Relaxed structures from a DFT study of interstitial Zn in MgO (Fm-3m)

They can include metastable forms and reference structures, such as a clean host or a free molecule. Learned potentials proposed many of the starting structures, and made any amorphous part.

A periodic cell (Mg39O39Zn, charge +2), relaxed in HSE06:
79
Lattice="-6.306 4.204 6.306 -6.306 -6.306 4.204 6.306 4.204 6.306" pbc="T T T"
Mg -2.095 -0.057 2.047
O -2.089 -2.113 2.103
O -0.017 0.001 2.12
Mg -2.363 1.849 3.951
Mg -4.265 -4.158 4.202
O -4.205 -2.105 4.205
Mg -2.087 -2.105 4.205
Mg -4.264 -0.051 4.207
O -2.119 -0.045 4.198
Mg -0.003 -0.039 4.215
O -4.258 2.083 4.191
O 0.034 2.073 4.182
Mg 2.142 2.094 4.208
Zn -1.056 3.159 5.257
Mg -6.307 -4.215 6.278
O -4.205 -4.204 6.31
O -6.29 -2.097 6.263
Mg -4.143 -2.107 6.257
O -2.088 -2.097 6.307
O -4.206 -0.001 6.305
Mg -2.104 -0.031 6.316
O 0.014 -0.048 6.324
Mg -6.314 0.053 6.254
O -6.31 2.108 6.304
Mg -4.245 2.101 6.313
O -2.14 2.076 6.339
O 2.155 2.085 6.323
O 4.206 4.197 6.299
Mg 6.287 4.195 6.315
Mg 0.26 1.849 6.556
Mg -6.04 -1.854 8.156
O -8.45 -2.079 8.375
O -4.148 -2.091 8.393
Mg -2.085 -2.097 8.416
Mg -8.411 0.025 8.401
O -6.292 0.041 8.393
O -2.087 0.013 8.405
Mg -4.145 0.062 8.407
Mg -6.302 2.109 8.408
O -4.198 2.122 8.408
Mg -2.102 2.108 8.447
Mg 0.002 4.21 8.439
O 2.104 4.199 8.407
Mg -0.008 -0.058 8.462
O 0.015 2.091 8.452
Mg 2.16 2.102 8.458
Mg -4.267 4.203 8.476
O -2.117 4.218 8.458
O -10.568 -2.089 10.526
O -6.267 -2.075 10.539
Mg -4.165 -2.1 10.509
O -8.424 0.039 10.519
Mg -6.306 0.033 10.503
O -4.212 -0.005 10.489
Mg -2.107 -0.004 10.5
O -0.014 -0.003 10.519
O -6.303 2.099 10.511
Mg -4.206 2.099 10.512
O -2.108 2.099 10.511
Mg -0.016 2.1 10.511
O -4.215 4.204 10.534
Mg -2.109 4.203 10.523
O -0.014 4.201 10.504
O -2.099 6.307 10.521
Mg -0.018 6.309 10.504
Mg -8.678 -1.853 10.771
Mg -4.266 -0.005 12.548
O -6.324 -0.007 12.599
O -2.119 -0.019 12.566
Mg -6.301 2.089 12.614
O -4.198 2.077 12.615
Mg -2.103 2.091 12.576
Mg -4.146 4.137 12.615
O -2.087 4.186 12.616
Mg -2.085 6.295 12.607
Mg -8.402 0.051 12.671
O -6.31 2.09 14.719
Mg -4.245 2.097 14.71
O -4.207 4.199 14.718

A periodic cell (Mg39O39Zn, charge +2), relaxed in DD-RSH-CAM:
79
Lattice="-6.306 4.204 6.306 -6.306 -6.306 4.204 6.306 4.204 6.306" pbc="T T T"
Mg -2.094 -0.061 2.044
O -2.09 -2.115 2.102
O -0.017 -0.001 2.118
Mg -2.368 1.844 3.947
Mg -4.27 -4.153 4.202
O -4.204 -2.105 4.205
Mg -2.085 -2.106 4.205
Mg -4.266 -0.054 4.208
O -2.121 -0.043 4.194
Mg -0.002 -0.039 4.213
O -4.254 2.08 4.189
O 0.03 2.077 4.185
Mg 2.14 2.093 4.208
Zn -1.057 3.16 5.258
Mg -6.317 0.056 6.25
Mg -6.304 -4.215 6.28
O -4.201 -4.205 6.309
O -6.288 -2.094 6.266
Mg -4.14 -2.108 6.253
O -2.09 -2.096 6.308
O -4.207 -0.001 6.306
Mg -2.104 -0.029 6.317
O 0.016 -0.043 6.326
O -6.309 2.106 6.304
Mg -4.243 2.101 6.314
O -2.137 2.08 6.337
O 2.152 2.083 6.326
O 4.207 4.197 6.3
Mg 6.291 4.192 6.314
Mg 0.265 1.845 6.561
Mg -6.033 -1.851 8.15
O -8.449 -2.083 8.376
O -4.152 -2.089 8.389
Mg -2.087 -2.098 8.418
Mg -8.411 0.022 8.4
O -6.289 0.035 8.389
O -2.088 0.012 8.408
Mg -4.141 0.064 8.41
Mg -6.303 2.104 8.408
O -4.198 2.119 8.409
Mg -2.102 2.107 8.447
O 0.018 2.088 8.45
Mg 0.001 4.21 8.437
O 2.105 4.198 8.408
Mg -0.01 -0.06 8.465
Mg 2.164 2.101 8.461
Mg -4.272 4.2 8.48
O -2.122 4.221 8.454
O -10.563 -2.085 10.529
O -6.267 -2.079 10.536
Mg -4.165 -2.098 10.51
O -8.429 0.035 10.523
Mg -6.308 0.031 10.503
O -4.213 -0.003 10.491
Mg -2.108 -0.004 10.505
O -0.015 -0.004 10.52
O -6.302 2.098 10.511
Mg -4.205 2.099 10.511
O -2.108 2.1 10.511
Mg -0.018 2.1 10.511
O -4.214 4.203 10.532
Mg -2.107 4.203 10.518
O -0.012 4.203 10.502
O -2.1 6.308 10.519
Mg -0.015 6.312 10.505
Mg -8.683 -1.848 10.777
Mg -4.266 -0.003 12.546
O -6.32 -0.004 12.6
O -2.119 -0.022 12.571
Mg -6.303 2.093 12.615
O -4.2 2.08 12.613
Mg -2.104 2.092 12.576
Mg -4.144 4.135 12.614
O -2.089 4.188 12.614
Mg -2.088 6.296 12.605
Mg -8.397 0.056 12.675
O -6.309 2.092 14.719
Mg -4.244 2.097 14.708
O -4.208 4.199 14.718

A periodic cell (Mg39O39Zn, charge +1, atomic moments summing to 0.7 μB), relaxed in r2SCAN:
79
Lattice="-6.306 4.204 6.306 -6.306 -6.306 4.204 6.306 4.204 6.306" pbc="T T T"
Mg -1.986 -0.016 1.97
O -2.106 -2.076 2.089
O 0.033 0.005 2.054
Zn -3.702 0.514 3.69
O -4.171 2.316 4.145
Mg -4.212 -4.255 4.202
O -4.231 -2.293 4.218
Mg -2.114 -2.087 4.191
O -1.897 0.048 4.15
Mg 0.063 0.016 4.186
Mg 2.103 2.077 4.224
Mg -1.98 2.244 4.203
O 0.037 2.16 4.166
Mg -4.973 -0.745 4.943
O -6.233 -2.003 6.203
Mg -6.287 -4.215 6.278
O -4.2 -4.249 6.324
O -2.106 -2.099 6.291
Mg -2.111 0.016 6.281
O 0 0.02 6.289
O -6.318 2.11 6.287
Mg -4.205 2.108 6.27
O -2.105 2.112 6.263
Mg 0.004 2.116 6.302
O 2.088 2.099 6.294
Mg -4.098 -2.287 6.476
O -4.227 -0.006 6.485
Mg -6.513 0.122 6.481
O 2.134 4.24 8.196
Mg -6.286 -2.056 8.411
O -4.197 -2.113 8.433
Mg -2.069 -2.093 8.401
O -8.368 -2.041 8.367
Mg -8.458 0.033 8.445
O -6.344 0.028 8.441
Mg -4.207 0.027 8.442
O -2.098 0.01 8.395
Mg -0.013 -0.016 8.361
Mg -6.296 2.131 8.424
O -4.214 2.127 8.387
Mg -2.139 2.109 8.355
O -0.013 2.104 8.397
Mg 2.096 2.112 8.411
Mg -4.2 4.2 8.373
O -2.117 4.195 8.38
Mg -0.006 4.207 8.401
Mg -4.218 -2.105 10.445
Mg -0.206 1.914 10.388
O -10.503 -2.093 10.482
Mg -8.405 -2.088 10.499
O -6.318 -2.096 10.492
O -2.084 -2.106 10.461
O -8.412 0 10.511
Mg -6.331 0.008 10.5
O -4.22 0.022 10.467
Mg -2.144 -0.036 10.477
O -0.04 -0.046 10.492
O -6.307 2.109 10.498
Mg -4.224 2.127 10.473
O -2.165 2.073 10.488
O -4.21 4.212 10.494
Mg -2.173 4.21 10.487
O -0.215 4.188 10.513
O -2.121 6.321 10.486
Mg -0.004 6.301 10.481
Mg -4.238 0.134 12.477
Mg -8.386 -0.032 12.595
O -6.299 0.002 12.596
O -2.097 0.02 12.597
Mg -6.322 2.126 12.585
Mg -2.132 2.138 12.582
O -4.218 2.15 12.566
Mg -4.224 4.222 12.61
O -2.165 4.228 12.631
Mg -2.143 6.329 12.579
O -6.308 2.109 14.676
Mg -4.204 2.173 14.679
O -4.225 4.21 14.704
Mg -6.282 2.093 16.761

A periodic cell (Mg39O39Zn, charge +1, atomic moments summing to 0.7 μB), relaxed in r2SCAN:
79
Lattice="-6.306 4.204 6.306 -6.306 -6.306 4.204 6.306 4.204 6.306" pbc="T T T"
O -2.09 -2.108 2.12
Mg -2.106 -0.014 2.106
O 0.003 -0.01 2.145
Mg -4.201 -4.232 4.17
O -4.211 -2.091 4.18
Mg -2.122 -2.148 4.2
O -2.139 -0.058 4.242
Mg -0.122 -0.143 4.205
Mg -4.205 0.024 4.184
O -4.199 2.094 4.219
Mg -2.165 2.086 4.222
O -0.205 2.054 4.258
Zn 1.6 1.586 4.721
O -4.181 -4.198 6.127
Mg -4.311 -1.917 6.137
Mg -6.297 -4.221 6.332
O -6.302 -2.105 6.321
Mg -6.328 0.032 6.323
O -4.208 0.045 6.288
Mg -2.12 0.011 6.333
O -0.005 -0.021 6.321
O -6.292 2.111 6.334
Mg -4.208 2.105 6.34
O -4.194 4.18 6.326
Mg -2.112 4.176 6.29
O 0.004 4.178 6.319
Mg 2.108 4.194 6.303
O 4.217 4.202 6.317
O -2.176 -2.201 6.409
O -2.135 2.097 6.353
Mg -0.116 2.118 6.438
Mg -6.27 4.197 6.359
O 2.07 2.066 6.519
Mg -3.436 -3.459 7.669
O -8.407 -2.109 8.42
Mg -6.294 -2.117 8.421
O -4.177 -1.911 8.394
Mg -8.383 -0.008 8.418
O -6.302 0 8.407
O -2.061 0.047 8.426
Mg 0.042 0.036 8.441
Mg -4.196 0.051 8.409
Mg -6.309 2.088 8.419
O -4.211 2.093 8.435
Mg -4.203 4.198 8.444
O -2.09 4.196 8.427
Mg 0.042 4.181 8.441
O 2.117 4.206 8.42
Mg -1.896 -1.913 8.53
Mg -2.125 2.112 8.462
O -0.018 2.107 8.458
Mg 2.117 2.105 8.474
O -8.369 -0.028 10.477
Mg -6.256 -0.033 10.472
O -4.182 -0.007 10.52
O -0.004 -0.01 10.523
Mg -4.204 2.03 10.544
O -2.1 2.095 10.547
Mg -0.033 2.093 10.518
Mg -2.097 4.209 10.539
O 0.02 4.189 10.534
O -1.888 6.322 10.507
Mg 0.07 6.3 10.532
Mg -2.089 0.017 10.556
O -6.346 2.041 10.551
O -4.236 3.988 10.569
Mg -8.201 -0.123 12.438
O -6.244 -0.024 12.593
Mg -4.184 -0.018 12.614
O -2.102 -0.02 12.629
Mg -6.277 2.066 12.641
Mg -2.086 2.078 12.639
O -2.109 4.203 12.628
Mg -2.096 6.303 12.619
O -4.19 2.054 12.657
Mg -4.17 4.07 12.746
O -6.243 2.131 14.736
Mg -4.184 2.077 14.751
O -4.188 4.182 14.757
